Relaxed structures: Sc2In3Al3N8

One point defect at a time was put into Sc2In3Al3N8: In-on-Al antisite (site 1 of 2); Al vacancy (site 2 of 2); In-on-Sc antisite (site 1 of 2). The perfect cell has 32 atoms. Its lattice was held, and the atoms relaxed.

A neutral In-on-Al antisite (site 1 of 2) in Sc2In3Al3N8 (Cmm2), 32-atom cell, relaxed in PBE (Quantum ESPRESSO):
32
Lattice="6.7443 0 0 0 -6.7577 0 -3.3722 3.3788 -9.4686" pbc="T T T"
Al 0.033 -3.414 -9.328
Sc 3.343 -3.401 -9.336
Sc 0.029 0.022 -9.336
Al 3.339 0.035 -9.328
N 0.152 -1.8 -8.327
N 3.22 -1.579 -8.327
N 3.369 1.591 -8.193
N 0.003 1.788 -8.193
In -1.686 -1.689 -7.205
Al 1.686 -1.689 -7.214
Al -1.686 1.689 -7.197
Al 1.686 1.689 -7.204
N 1.765 -3.379 -6.229
N 1.607 0 -6.229
N -1.745 -3.535 -6.081
N -1.627 0.156 -6.081
In 0.043 -3.429 -4.885
In 3.329 0.05 -4.885
Sc 3.348 -3.392 -4.85
Sc 0.024 0.013 -4.85
N 0.031 -5.138 -3.557
N 3.341 -4.998 -3.557
N 0.023 -1.661 -3.637
N 3.349 -1.717 -3.637
In 5.058 -5.068 -2.256
In 1.686 -1.689 -2.261
In 5.058 -1.689 -2.336
In 1.686 -5.068 -2.195
N 5.161 -3.34 -0.971
N 4.956 -0.039 -0.971
N 1.578 -3.358 -0.888
N 1.794 -0.021 -0.888

A neutral In-on-Sc antisite (site 1 of 2) in Sc2In3Al3N8 (Cmm2), 32-atom cell, relaxed in PBE (Quantum ESPRESSO):
32
Lattice="6.7443 0 0 0 -6.7577 0 -3.3722 3.3788 -9.4686" pbc="T T T"
Al 0 -3.379 -9.277
In 3.372 -3.379 -9.29
Sc 0 0 -9.294
Al 3.372 0 -9.289
N 0 -1.79 -8.188
N 0 1.79 -8.188
N 3.372 -1.545 -8.142
N 3.372 1.545 -8.142
Al -1.676 -1.688 -7.191
Al 1.676 -1.688 -7.191
Al -1.676 1.688 -7.191
Al 1.676 1.688 -7.191
N -1.751 -3.379 -6.226
N 1.751 -3.379 -6.226
N -1.605 0 -6.216
N 1.605 0 -6.216
In 0 -3.379 -4.928
Sc 3.372 -3.379 -4.903
Sc 0 0 -4.874
In 3.372 0 -4.935
N 0 -5.113 -3.616
N 3.372 -5.013 -3.637
N 3.372 -1.744 -3.637
N 0 -1.645 -3.616
In 1.693 -5.059 -2.276
In 5.051 -5.059 -2.276
In 1.693 -1.699 -2.276
In 5.051 -1.699 -2.276
N 1.844 0 -0.958
N 4.9 0 -0.958
N 1.58 -3.379 -0.907
N 5.164 -3.379 -0.907
